Relaxed structures: RuCuGa4

Biaxial strain was applied to RuCuGa4 in the (001) plane. Positive strain is tensile. Indices refer to the conventional cell of the ordered crystal (Pmmm). The atoms and the rest of the lattice relaxed, so that the only stress is the imposed one.

RuCuGa4 (Pmmm), -0.75% biaxial strain in the (001) plane, relaxed in LDA (GPAW):
{"group": "Pmmm", "cell": {"a": 3.117, "b": 4.308, "c": 6.604}, "sites": [["Cu", "1d", 0.5, 0, 0.5], ["Ga", "2q", 0, 0, 0.199], ["Ga", "2t", 0.5, 0.5, 0.3011], ["Ru", "1e", 0, 0.5, 0]]}

RuCuGa4 (Pmmm), +0.75% biaxial strain in the (001) plane, relaxed in LDA (GPAW):
{"group": "Pmmm", "cell": {"a": 3.164, "b": 4.373, "c": 6.53}, "sites": [["Cu", "1d", 0.5, 0, 0.5], ["Ga", "2q", 0, 0, 0.1999], ["Ga", "2t", 0.5, 0.5, 0.3005], ["Ru", "1e", 0, 0.5, 0]]}

RuCuGa4 (Pmmm), +1.5% biaxial strain in the (001) plane, relaxed in LDA (GPAW):
{"group": "Pmmm", "cell": {"a": 3.187, "b": 4.405, "c": 6.494}, "sites": [["Cu", "1d", 0.5, 0, 0.5], ["Ga", "2q", 0, 0, 0.2004], ["Ga", "2t", 0.5, 0.5, 0.3001], ["Ru", "1e", 0, 0.5, 0]]}

RuCuGa4 (Pmmm), +1.5% biaxial strain in the (001) plane, other dimensions held, relaxed in LDA (GPAW):
{"group": "Pmmm", "cell": {"a": 3.187, "b": 4.405, "c": 6.566}, "sites": [["Cu", "1d", 0.5, 0, 0.5], ["Ga", "2q", 0, 0, 0.1997], ["Ga", "2t", 0.5, 0.5, 0.2995], ["Ru", "1e", 0, 0.5, 0]]}
